Relaxed structures from a DFT study of B on O's site in Y3Al5O12 (Ia-3d)

They can include metastable forms and reference structures, such as a clean host or a free molecule. Learned potentials proposed many of the starting structures, and made any amorphous part.

A periodic cell (Al20BO47Y12, charge -1, atomic moments summing to 1.3 μB), relaxed in r2SCAN:
80
Lattice="6.0052 6.0052 -6.0052 6.0052 6.0052 6.0052 6.0052 -6.0052 -6.0052" pbc="T T T"
O 11.629 0.626 -10.227
Al 10.483 0.015 -9.032
Al 9.008 3 -8.998
O 13.225 2.423 -8.665
O 9.345 1.219 -8.439
Al 12.01 3.048 -7.55
O 8.411 3.361 -7.203
O 7.751 -0.362 -6.636
O 11.274 1.851 -6.528
O 6.607 -4.233 -6.388
O 12.628 4.229 -6.392
Al 11.916 0.064 -6.118
Al 8.953 -1.504 -6.035
Y 8.994 1.5 -5.993
Al 9.005 4.498 -5.993
Y 15.013 4.507 -6.002
Al 5.993 5.992 -5.97
O 6.58 1.785 -5.632
O 10.16 -0.38 -5.468
O 7.804 5.641 -5.378
O 13.792 6.386 -5.403
O 8.386 -2.631 -4.803
O 14.45 2.665 -4.782
O 9.589 3.375 -4.773
Y 5.999 -2.996 -4.531
Al 5.986 2.991 -4.49
Y 11.944 3.039 -4.539
B 12.521 0.692 -4.26
O 6.389 -0.59 -4.233
O 11.627 5.441 -4.217
O 8.64 1.22 -3.61
O 15.363 4.798 -3.601
O 9.374 7.235 -3.601
O 4.78 2.388 -3.363
O 7.207 3.6 -3.37
O 13.206 8.423 -3.366
Al 9.002 -2.987 -3.002
Y 4.517 -0.007 -3.008
Al 7.523 0.001 -3.008
Y 10.563 0.026 -3.004
Al 8.994 3.006 -2.991
Al 14.998 2.992 -2.993
Y 7.503 6.013 -3.013
Al 10.491 6.014 -2.993
Y 13.493 6.006 -3.005
O 4.806 -2.372 -2.684
O 10.751 2.432 -2.612
O 13.218 3.616 -2.637
O 8.641 -1.214 -2.399
O 9.364 4.792 -2.407
O 2.74 1.197 -2.26
O 6.384 0.601 -1.79
O 5.608 5.396 -1.833
O 11.617 6.612 -1.781
Y 5.991 2.998 -1.505
Al 12.007 2.986 -1.519
Y 11.983 9.006 -1.488
O 8.384 2.638 -1.212
O 3.598 3.386 -1.22
O 9.596 8.639 -1.208
O 7.799 6.391 -0.74
O 4.239 -0.402 -0.578
O 10.223 0.38 -0.59
O 11.402 4.212 -0.379
Al 6.01 0.01 0
Y 3.033 1.506 0.02
Al 9.002 1.511 -0.005
Y 8.939 4.523 0.027
Al 11.983 6.001 -0.01
Al 8.956 7.502 0.007
O 6.604 4.209 0.318
O 5.398 1.799 0.371
O 11.367 10.219 0.424
O 10.187 6.365 0.604
O 9.592 2.644 1.209
Al 6.003 3.038 1.496
O 8.675 4.766 2.488
O 4.777 3.612 2.629
Al 7.567 5.963 3.227
O 6.385 5.29 4.358

A periodic cell (Al20BO47Y12, charge +1), relaxed in r2SCAN:
80
Lattice="6.0052 6.0052 -6.0052 6.0052 6.0052 6.0052 6.0052 -6.0052 -6.0052" pbc="T T T"
O 11.601 0.58 -10.275
Al 10.472 -0.029 -9.068
Al 9.039 2.935 -8.989
Al 14.999 2.999 -9.01
Al 8.971 -3.029 -8.932
O 13.241 2.346 -8.621
O 9.345 1.164 -8.432
Al 12.022 2.997 -7.521
O 8.391 3.339 -7.201
O 7.771 -0.368 -6.61
O 6.593 -4.224 -6.389
O 11.226 1.853 -6.446
O 12.637 4.218 -6.386
Al 11.816 0.074 -6.112
Al 8.969 -1.491 -5.983
Y 8.917 1.517 -5.967
Al 8.991 4.505 -6.019
Y 14.99 4.534 -6.023
O 6.572 1.79 -5.635
O 10.177 -0.337 -5.367
O 7.776 5.646 -5.431
O 13.789 6.372 -5.402
O 8.39 -2.639 -4.782
O 14.182 2.388 -4.732
O 9.533 3.413 -4.744
Y 5.999 -3.01 -4.524
Al 5.972 3.019 -4.521
Y 11.829 3.114 -4.538
O 6.393 -0.614 -4.214
O 11.608 5.44 -4.203
O 15.347 4.726 -3.662
O 8.623 1.231 -3.583
O 9.362 7.221 -3.597
O 4.734 2.413 -3.416
O 7.175 3.618 -3.372
O 13.213 8.399 -3.392
Y 7.48 5.987 -3.144
Y 4.546 -0.034 -2.974
Al 7.507 0.003 -2.995
Y 10.512 0.009 -3.019
Al 8.957 3.018 -2.956
Al 10.476 6.014 -2.964
Y 13.485 5.991 -2.999
O 4.831 -2.43 -2.659
O 10.759 2.399 -2.635
O 13.198 3.598 -2.644
O 8.649 -1.211 -2.402
O 9.3 4.842 -2.327
O 2.74 1.208 -2.234
O 6.377 0.617 -1.783
O 5.638 5.445 -1.83
O 11.624 6.619 -1.774
Y 5.976 3.017 -1.508
Al 11.989 2.994 -1.508
Y 12.03 9.012 -1.528
O 8.354 2.669 -1.18
O 3.614 3.426 -1.2
O 9.608 8.646 -1.173
O 10.188 0.36 -0.651
O 4.243 -0.41 -0.581
O 11.395 4.207 -0.37
O 7.66 6.522 -0.242
Al 11.994 0.018 -0.057
Al 6.005 0.021 0.001
Y 3.029 1.503 0.015
Al 8.991 1.505 -0.012
Al 12.008 5.977 -0.002
Al 9.129 7.501 0.026
Y 8.923 4.504 0.142
O 11.406 10.236 0.322
O 5.396 1.805 0.355
O 6.521 4.293 0.386
O 10.25 6.324 0.607
O 9.615 2.606 1.209
B 7.309 6.998 1.298
Al 5.984 3.016 1.501
O 8.749 4.672 2.515
O 4.768 3.604 2.643
Al 7.681 5.978 3.017
O 6.389 5.45 4.127

A periodic cell (Al40BO95Y24, charge -3), relaxed in r2SCAN:
160
Lattice="0 0 -12.0104 0 12.0104 0 12.0104 0 0" pbc="T T T"
Y 3.024 1.5 -11.994
Al 3.001 4.51 -11.972
Al 6.014 6.007 -11.987
Y 3 7.506 -11.985
Al 9.017 7.508 -12
Al 3.021 10.498 -11.988
Al 6.022 12.003 -12.001
O 5.409 1.784 -11.633
O 6.594 4.221 -11.612
O 0.596 7.789 -11.637
O 11.378 10.214 -11.604
O 7.795 0.376 -11.406
O 4.224 5.642 -11.377
O 10.224 6.367 -11.397
O 1.805 11.629 -11.395
O 9.58 2.643 -10.814
O 2.389 3.372 -10.779
O 8.393 8.631 -10.794
O 3.628 9.353 -10.782
Al 5.975 3.005 -10.49
Y 12 2.991 -10.532
Y 5.999 9.01 -10.492
Al 11.992 8.989 -10.505
O 11.621 0.611 -10.239
O 0.366 5.409 -10.22
O 6.367 6.611 -10.208
O 5.636 11.413 -10.206
O 3.36 1.211 -9.609
O 8.607 4.79 -9.627
O 2.628 7.211 -9.605
O 9.339 10.784 -9.62
O 7.176 2.399 -9.358
O 4.755 3.59 -9.35
O 10.768 8.385 -9.39
O 1.212 9.572 -9.386
Al 10.476 0.001 -9.041
Al 8.971 3.002 -9.019
Al 1.492 6.001 -9.001
Y 4.493 6 -8.989
Al 7.489 5.994 -8.998
Y 10.493 5.993 -9.014
Al 3.01 8.998 -8.987
Al 8.988 8.999 -9.015
Y 1.488 11.966 -9.038
Al 4.475 12.004 -8.991
Y 7.481 12.008 -8.995
Al 2.955 2.968 -8.942
O 1.161 2.432 -8.679
O 10.756 3.658 -8.703
O 4.794 8.369 -8.632
O 7.194 9.6 -8.63
O 9.323 1.211 -8.479
O 3.398 10.741 -8.455
O 2.63 4.799 -8.403
O 8.623 7.205 -8.406
O 5.597 0.612 -7.78
O 6.358 5.396 -7.787
O 0.352 6.609 -7.799
O 11.577 11.347 -7.849
Al 11.957 3.044 -7.553
Y 5.917 2.955 -7.475
Al 5.974 9.013 -7.488
Y 12.008 8.98 -7.513
O 3.469 2.589 -7.154
O 8.371 3.369 -7.233
O 2.417 8.624 -7.22
O 9.558 9.348 -7.238
O 1.812 0.279 -6.915
O 11.203 1.825 -6.59
O 10.206 5.623 -6.623
O 4.231 6.39 -6.598
O 7.726 11.64 -6.64
O 0.59 4.229 -6.414
O 6.6 7.799 -6.368
O 5.369 10.224 -6.356
Al 11.941 0.036 -6.11
Al 5.925 0.013 -5.987
Y 9.007 1.491 -5.997
Y 3.012 4.486 -6.01
Al 8.984 4.496 -6.021
Al 6 6.013 -5.998
Al 12.005 6.001 -5.998
Al 3.01 7.515 -5.99
Y 9.014 7.502 -5.997
Al 8.932 10.492 -6.046
Y 2.891 10.555 -5.91
Al 2.615 1.418 -5.749
O 0.62 10.1 -5.736
O 6.555 1.784 -5.618
O 5.409 4.23 -5.629
O 11.371 7.776 -5.64
O 10.146 11.599 -5.496
O 7.786 5.646 -5.408
O 1.784 6.384 -5.405
O 4.122 0.374 -5.346
O 9.571 3.393 -4.793
O 3.616 8.621 -4.758
O 8.376 9.366 -4.799
O 2.57 2.853 -4.702
Al 5.988 3.013 -4.486
Y 12.007 2.994 -4.516
Al 0.013 8.999 -4.515
Y 6.003 9.024 -4.488
B 0.657 0.769 -4.399
O 11.646 5.477 -4.213
O 5.65 6.626 -4.198
O 6.391 11.415 -4.216
O 8.653 1.227 -3.632
O 9.374 7.226 -3.611
O 3.406 4.858 -3.522
O 7.219 3.631 -3.372
O 1.229 8.402 -3.362
O 10.803 9.572 -3.381
O 2.751 10.735 -3.438
O 4.83 2.419 -3.31
Y 10.728 0.063 -3.147
Y 4.532 0.012 -2.987
Al 9.008 3.008 -3.013
Y 1.514 5.999 -3.003
Al 4.529 6.05 -2.957
Y 7.521 6.014 -2.999
Al 10.515 6.025 -2.992
Al 3.038 8.995 -2.953
Al 9.027 9.027 -3.005
Al 7.564 12.006 -3.007
Al 1.586 0.003 -2.911
Al 3.026 3.041 -2.939
O 10.736 2.494 -2.59
O 1.243 3.67 -2.575
O 7.252 8.381 -2.618
O 4.852 9.572 -2.603
O 9.363 4.826 -2.383
O 8.644 10.769 -2.392
O 3.389 7.242 -2.341
O 2.777 1.219 -2.238
O 6.418 0.59 -1.776
O 5.667 5.428 -1.76
O 11.646 6.604 -1.769
O 0.427 11.33 -1.686
Al 0.014 2.99 -1.522
Y 6.023 3.002 -1.489
Y 0.016 9.042 -1.504
Al 6.055 8.992 -1.478
O 8.374 2.645 -1.215
O 3.652 3.413 -1.164
O 9.628 8.627 -1.205
O 2.412 9.343 -1.161
O 10.233 0.377 -0.588
O 1.796 5.647 -0.568
O 7.801 6.373 -0.577
O 4.258 11.605 -0.557
O 0.612 1.783 -0.368
O 11.413 4.216 -0.367
O 5.427 7.789 -0.347
O 6.636 10.212 -0.342
Al 9.007 1.5 -0.023
Y 9.018 4.499 -0.012
Al 0.005 6.002 0.001
Y 9.025 10.525 -0.035
Al -0.001 12.002 0

A periodic cell (Al40BO95Y24, charge -1, atomic moments summing to 1.3 μB), relaxed in r2SCAN:
160
Lattice="0 0 -12.0104 0 12.0104 0 12.0104 0 0" pbc="T T T"
Y 3.035 1.499 -11.986
Al 3.007 4.508 -12.004
Al 6.007 6.003 -12.003
Y 3.003 7.5 -11.988
Al 9.011 7.5 -12.004
Al 3.017 10.497 -11.975
Y 9.011 10.503 -12.008
Al 6.013 11.998 -12.002
Al 12.006 11.986 -11.972
O 5.407 1.784 -11.639
O 6.604 4.217 -11.64
O 0.603 7.784 -11.629
O 11.37 10.204 -11.583
O 7.792 0.366 -11.404
O 4.221 5.637 -11.394
O 10.225 6.364 -11.406
O 1.806 11.635 -11.37
O 9.601 2.635 -10.811
O 2.402 3.376 -10.796
O 8.4 8.624 -10.788
O 3.619 9.359 -10.77
Y 0.001 2.999 -10.536
Al 5.998 3.006 -10.507
Y 6 8.999 -10.497
Al 12.002 8.986 -10.489
O 11.635 0.616 -10.225
O 0.374 5.401 -10.223
O 6.368 6.607 -10.216
O 5.634 11.401 -10.21
O 3.376 1.22 -9.599
O 8.62 4.789 -9.625
O 2.631 7.217 -9.6
O 9.354 10.786 -9.61
O 7.204 2.399 -9.376
O 4.781 3.609 -9.377
O 10.782 8.383 -9.367
O 1.213 9.592 -9.367
Al 10.487 0.003 -9.033
Al 2.993 3.005 -9
Al 8.995 3.002 -9.022
Al 1.497 6.004 -9.002
Y 4.499 6.005 -8.999
Al 7.497 5.998 -9.005
Y 10.5 6.002 -9.018
Al 3.002 9.003 -8.987
Al 8.996 8.995 -9.006
Y 1.504 12.004 -9.012
Al 4.493 12.003 -8.997
Y 7.49 12.005 -9.007
O 1.204 2.43 -8.663
O 10.78 3.649 -8.695
O 4.786 8.385 -8.626
O 7.207 9.598 -8.631
O 9.345 1.212 -8.446
O 2.633 4.795 -8.398
O 8.629 7.206 -8.398
O 3.373 10.779 -8.405
O 5.617 0.612 -7.788
O 6.365 5.398 -7.789
O 0.362 6.613 -7.793
O 11.615 11.386 -7.835
Al 11.988 3.053 -7.555
Y 5.988 2.999 -7.505
Al 5.989 9.005 -7.494
Y 12.005 8.999 -7.504
O 3.594 2.637 -7.213
O 8.392 3.374 -7.233
O 2.402 8.636 -7.207
O 9.584 9.355 -7.227
O 1.799 0.379 -6.737
O 10.22 5.634 -6.611
O 4.219 6.379 -6.599
O 7.746 11.634 -6.637
O 11.277 1.843 -6.53
O 0.606 4.233 -6.398
O 6.605 7.791 -6.368
O 5.383 10.216 -6.362
Al 11.914 0.058 -6.114
Al 2.96 1.495 -5.999
Y 8.997 1.493 -6.005
Y 3.004 4.504 -5.997
Al 8.997 4.502 -6.018
Al -0.001 6.016 -6.002
Al 6.002 6.006 -6.001
Al 3.006 7.512 -5.991
Y 9.005 7.501 -5.996
Y 2.94 10.524 -5.96
Al 8.951 10.493 -6.034
Al 5.976 12.007 -6.006
O 0.611 10.2 -5.679
O 6.589 1.786 -5.637
O 5.402 4.221 -5.633
O 11.399 7.8 -5.629
O 10.159 11.619 -5.482
O 4.187 0.362 -5.388
O 7.789 5.636 -5.403
O 1.786 6.378 -5.396
O 2.448 2.67 -4.784
O 9.586 3.381 -4.793
O 3.608 8.635 -4.77
O 8.386 9.368 -4.794
Al 6.001 3.004 -4.502
Y 11.956 3.028 -4.541
Al 0.012 9.027 -4.5
Y 6.004 9.004 -4.495
B 0.506 0.683 -4.252
O 11.639 5.431 -4.218
O 5.634 6.608 -4.21
O 6.386 11.405 -4.222
O 8.645 1.213 -3.611
O 3.38 4.798 -3.599
O 9.378 7.223 -3.608
O 2.702 10.764 -3.492
O 4.8 2.4 -3.364
O 7.216 3.613 -3.372
O 1.22 8.409 -3.357
O 10.799 9.608 -3.368
Y 10.568 0.015 -2.999
Al 3.007 2.995 -2.987
Al 9.001 3.002 -3.004
Y 1.502 5.997 -2.998
Al 4.506 6.006 -2.99
Y 7.507 6.014 -3.003
Al 10.509 6.012 -2.996
Al 3.024 8.996 -2.969
Al 9.017 9.013 -3.002
Y 4.538 12.004 -2.986
Al 7.528 12.003 -3.004
Al 1.579 11.967 -2.781
O 10.759 2.443 -2.614
O 1.227 3.616 -2.637
O 7.238 8.389 -2.627
O 4.827 9.585 -2.616
O 9.365 4.804 -2.395
O 3.374 7.215 -2.38
O 8.64 10.78 -2.392
O 2.755 1.202 -2.259
O 6.395 0.592 -1.778
O 5.645 5.406 -1.782
O 11.643 6.599 -1.779
O 0.4 11.294 -1.643
Al 0.014 2.985 -1.522
Y 6.003 2.999 -1.501
Y -0.001 9.003 -1.481
Al 6.034 8.993 -1.486
O 8.385 2.634 -1.216
O 3.629 3.396 -1.204
O 9.62 8.629 -1.208
O 2.421 9.353 -1.174
O 10.225 0.367 -0.594
O 1.792 5.639 -0.597
O 7.795 6.371 -0.597
O 4.243 11.608 -0.571
O 0.611 1.768 -0.381
O 11.42 4.21 -0.38
O 5.409 7.786 -0.36
O 6.627 10.209 -0.351
Al 9.002 1.497 -0.009
Y 9.011 4.499 -0.005
Al 0.006 5.997 0.001

A periodic cell (Al40BO95Y24, charge +1), relaxed in r2SCAN:
160
Lattice="0 0 -12.0104 0 12.0104 0 12.0104 0 0" pbc="T T T"
Al 8.988 1.489 -11.99
Al 5.996 5.985 -12.008
Al 12.006 5.987 -12.009
Y 3.011 7.488 -12.006
Al 8.982 7.483 -11.976
Y 8.982 10.482 -11.976
Al 5.992 12.005 -12.007
Al 12.002 11.996 -12.001
O 6.61 4.197 -11.653
O 5.382 1.782 -11.643
O 0.598 7.774 -11.613
O 11.391 10.208 -11.596
O 7.776 0.359 -11.39
O 4.21 5.607 -11.415
O 10.215 6.356 -11.392
O 1.797 11.618 -11.421
O 9.601 2.628 -10.79
O 2.401 3.353 -10.812
O 8.393 8.623 -10.756
O 3.611 9.37 -10.802
Y 0.004 3.005 -10.545
Al 6.001 2.993 -10.514
Y 6.001 8.998 -10.494
Al 12.005 8.99 -10.483
O 11.659 0.629 -10.259
O 0.376 5.399 -10.23
O 6.364 6.601 -10.219
O 5.645 11.406 -10.218
O 3.389 1.211 -9.62
O 8.615 4.801 -9.608
O 2.646 7.229 -9.607
O 9.382 10.803 -9.602
O 7.218 2.395 -9.376
O 4.794 3.615 -9.387
O 1.217 9.606 -9.363
O 10.791 8.417 -9.337
Y 1.569 11.947 -9.164
Al 10.509 0.036 -9.071
Y 7.515 0.004 -8.999
Al 3.009 3.012 -9.025
Al 9 3.018 -9.014
Al 1.499 6.025 -9.019
Y 4.504 5.996 -9.009
Al 7.497 6.018 -8.996
Y 10.494 6.028 -9.027
Al 3.018 8.999 -9.006
Al 9.005 9.022 -8.974
Al 4.527 12.009 -8.997
O 10.782 3.686 -8.705
O 1.207 2.445 -8.644
O 4.797 8.394 -8.621
O 7.229 9.631 -8.611
O 9.394 1.229 -8.406
O 2.622 4.8 -8.416
O 8.629 7.235 -8.375
O 3.411 10.764 -8.43
O 11.69 11.495 -7.868
O 5.665 0.582 -7.77
O 6.371 5.4 -7.782
O 0.366 6.652 -7.807
Al 0.019 3.202 -7.59
Y 6.017 3.019 -7.509
Al 6.013 9.006 -7.492
Y 12.005 9.028 -7.478
O 3.664 2.69 -7.236
O 8.416 3.359 -7.21
O 2.378 8.671 -7.195
O 9.655 9.411 -7.177
O 1.977 0.44 -6.864
O 10.225 5.631 -6.608
O 4.21 6.38 -6.612
Al 0.243 0.487 -6.502
O 11.364 2.006 -6.474
O 7.883 11.643 -6.521
O 0.631 4.317 -6.394
O 6.61 7.79 -6.359
O 5.411 10.227 -6.363
Al 3.09 1.54 -6.048
Y 9.005 1.516 -5.977
Y 3.006 4.531 -6.01
Al 9.001 4.51 -6.007
Al 5.999 6.002 -5.998
Al 0.004 6.056 -6.019
Al 3.003 7.518 -6.003
Y 8.988 7.499 -5.994
Y 3.06 10.511 -6.014
Al 6.036 12.005 -5.978
Al 9.081 10.498 -5.904
O 6.623 1.786 -5.633
O 5.396 4.214 -5.625
O 11.387 7.784 -5.628
O 0.531 10.196 -5.483
O 4.23 0.376 -5.396
O 7.785 5.628 -5.399
O 1.782 6.408 -5.389
O 10.348 11.577 -5.165
O 2.322 2.604 -4.856
O 9.601 3.379 -4.777
O 3.628 8.636 -4.795
O 8.406 9.351 -4.753
B 11.987 11.504 -4.83
Al 5.987 2.988 -4.5
Y 11.951 3.175 -4.529
Y 6.005 8.995 -4.483
Al 11.962 8.909 -4.409
O 11.627 5.418 -4.218
O 5.629 6.59 -4.216
O 6.351 11.392 -4.203
O 8.613 1.196 -3.606
O 3.35 4.762 -3.629
O 9.347 7.176 -3.589
O 2.639 10.739 -3.638
O 4.746 2.372 -3.393
O 7.202 3.58 -3.363
O 1.212 8.359 -3.325
O 10.743 9.491 -3.288
Al 1.367 11.839 -3.072
Al 2.947 2.957 -3.049
Al 8.989 2.966 -2.997
Y 1.506 6.006 -2.983
Al 4.495 5.97 -3.013
Y 7.489 5.97 -2.999
Al 10.491 5.987 -2.976
Al 3.011 8.976 -3.001
Al 8.975 8.955 -2.954
Y 4.451 12 -3.005
Al 7.475 11.998 -2.988
Y 10.443 11.942 -2.857
O 10.841 2.312 -2.697
O 1.181 3.618 -2.675
O 7.199 8.37 -2.614
O 4.782 9.598 -2.619
O 2.486 1.154 -2.529
O 9.381 4.743 -2.393
O 3.379 7.194 -2.402
O 8.591 10.768 -2.359
O 6.345 0.604 -1.783
O 5.617 5.368 -1.788
O 11.627 6.594 -1.772
O 0.351 11.366 -1.703
Al 0.002 2.968 -1.528
Y 5.977 2.983 -1.502
Al 5.991 8.989 -1.485
Y 11.995 8.982 -1.447
O 3.553 3.325 -1.252
O 8.414 2.603 -1.219
O 9.577 8.618 -1.168
O 2.399 9.352 -1.218
O 10.206 0.351 -0.557
O 1.783 5.624 -0.615
O 7.781 6.352 -0.598
O 4.2 11.647 -0.623
O 0.612 1.775 -0.385
O 11.403 4.192 -0.396
O 5.39 7.774 -0.354
O 6.591 10.21 -0.353
Y 2.983 1.489 -0.03
Al 2.996 4.482 -0.023
Y 8.995 4.486 0
Al 3.014 10.487 -0.021

A periodic cell (Al40BO95Y24, charge +3), relaxed in r2SCAN:
160
Lattice="0 0 -12.0104 0 12.0104 0 12.0104 0 0" pbc="T T T"
Al 5.999 0 -12.007
Y 3.034 1.523 -11.992
Al 8.993 1.499 -12.003
Al 2.987 4.504 -11.983
Y 9.001 4.501 -11.996
Al 6.002 6.002 -12.008
Al 12.001 5.994 -12.003
Y 3.001 7.493 -12.002
Y 8.981 10.497 -12.004
O 5.393 1.784 -11.633
O 6.604 4.213 -11.625
O 0.615 7.789 -11.643
O 11.395 10.215 -11.634
O 7.778 0.364 -11.405
O 4.21 5.635 -11.391
O 10.222 6.376 -11.399
O 1.78 11.63 -11.444
O 9.611 2.619 -10.783
O 2.377 3.363 -10.771
O 8.401 8.633 -10.795
O 3.583 9.377 -10.809
Al 6.004 2.994 -10.495
Y 12.004 3.006 -10.512
Y 6.01 9.003 -10.52
Al 12.003 8.992 -10.519
O 11.626 0.601 -10.258
O 0.361 5.387 -10.218
O 6.366 6.618 -10.221
O 5.632 11.397 -10.224
O 3.358 1.192 -9.633
O 8.641 4.79 -9.604
O 2.635 7.201 -9.608
O 9.38 10.795 -9.623
O 7.227 2.388 -9.365
O 10.808 8.401 -9.361
O 1.219 9.603 -9.395
O 4.774 3.569 -9.348
Y 1.512 11.953 -9.212
Al 10.494 0.011 -9.054
Al 4.522 0.018 -9.017
Y 7.507 0.003 -9.016
Al 2.983 2.971 -8.984
Al 9.01 3.004 -9.004
Al 1.5 5.983 -9.008
Y 4.504 5.979 -9.008
Al 7.504 6.008 -9.009
Y 10.499 5.996 -9.011
Al 2.997 8.972 -9.043
Al 9.008 9.007 -9.016
O 1.207 2.297 -8.599
O 10.806 3.599 -8.625
O 4.78 8.429 -8.629
O 7.242 9.614 -8.647
O 9.404 1.213 -8.37
O 2.618 4.758 -8.386
O 8.638 7.227 -8.395
O 3.357 10.824 -8.402
O 11.693 11.414 -7.856
O 5.64 0.604 -7.786
O 6.369 5.395 -7.794
O 0.375 6.629 -7.799
Al 0.017 3.01 -7.505
Y 6.011 3.007 -7.506
Y 0.001 8.963 -7.546
Al 6.054 8.974 -7.532
O 3.529 2.552 -7.178
O 8.402 3.375 -7.211
O 2.376 8.642 -7.225
O 9.644 9.4 -7.22
O 10.231 5.652 -6.599
O 4.205 6.373 -6.611
O 7.805 11.661 -6.601
O 0.603 4.241 -6.388
O 6.619 7.781 -6.371
O 5.485 10.216 -6.396
O 11.455 1.812 -6.3
Al 11.776 0.06 -6.219
Y 3.302 10.425 -6.181
Al 6.053 0.025 -6
O 1.716 0.204 -6.043
Y 8.941 1.541 -5.979
Y 3.001 4.498 -6.005
Al 9.003 4.523 -6.007
Al 0.007 6.029 -6.025
Al 5.999 5.997 -6.007
Al 2.98 7.488 -6.009
Y 8.993 7.504 -6.015
Al 8.99 10.506 -6.011
Al 3.022 1.498 -5.869
O 11.432 7.834 -5.66
O 6.62 1.801 -5.624
O 5.376 4.21 -5.642
O 4.265 0.35 -5.406
O 7.783 5.636 -5.399
O 1.777 6.369 -5.39
O 0.602 10.317 -5.442
O 10.225 11.662 -5.41
O 9.613 3.392 -4.783
O 3.595 8.656 -4.809
O 8.401 9.383 -4.789
B 1.301 11.427 -4.764
O 2.337 2.625 -4.723
Al 5.994 3.015 -4.496
Y 11.962 3.191 -4.489
Y 6.043 8.985 -4.5
Al 11.968 8.948 -4.439
O 11.636 5.439 -4.219
O 5.63 6.609 -4.218
O 6.376 11.405 -4.214
O 2.417 10.973 -3.882
O 8.638 1.209 -3.611
O 3.365 4.782 -3.61
O 9.369 7.227 -3.608
O 4.769 2.393 -3.378
O 7.214 3.604 -3.367
O 1.227 8.4 -3.366
O 10.773 9.61 -3.351
Y 4.529 0.026 -2.997
Al 7.495 0.007 -2.997
Al 3 3.038 -2.973
Al 8.995 2.998 -2.997
Y 1.501 5.988 -2.968
Al 4.516 5.973 -3.006
Y 7.505 5.989 -3.001
Al 10.495 6.02 -2.986
Al 3.018 8.879 -2.999
Al 8.984 8.994 -2.987
Y 10.452 11.965 -2.973
Al 1.443 0.122 -2.818
O 10.846 2.317 -2.686
O 4.724 9.64 -2.672
O 1.19 3.632 -2.62
O 7.188 8.421 -2.632
O 9.395 4.771 -2.403
O 3.381 7.185 -2.395
O 8.629 10.8 -2.397
O 2.658 1.236 -2.336
O 6.356 0.615 -1.798
O 5.639 5.384 -1.784
O 11.638 6.617 -1.782
O 0.313 11.405 -1.752
Y 6.004 3.014 -1.487
Al 11.993 2.991 -1.495
Al 5.957 9.021 -1.511
Y 11.985 8.982 -1.473
O 2.406 9.411 -1.285
O 8.416 2.63 -1.22
O 3.6 3.387 -1.199
O 9.598 8.634 -1.214
O 10.194 0.361 -0.617
O 1.778 5.633 -0.596
O 7.785 6.367 -0.611
O 4.215 11.646 -0.626
O 0.6 1.772 -0.383
O 11.389 4.204 -0.368
O 5.372 7.795 -0.38
O 6.586 10.226 -0.384
Al 11.961 0.006 -0.003
Al 8.997 7.497 0.001
Al 3.014 10.502 -0.033
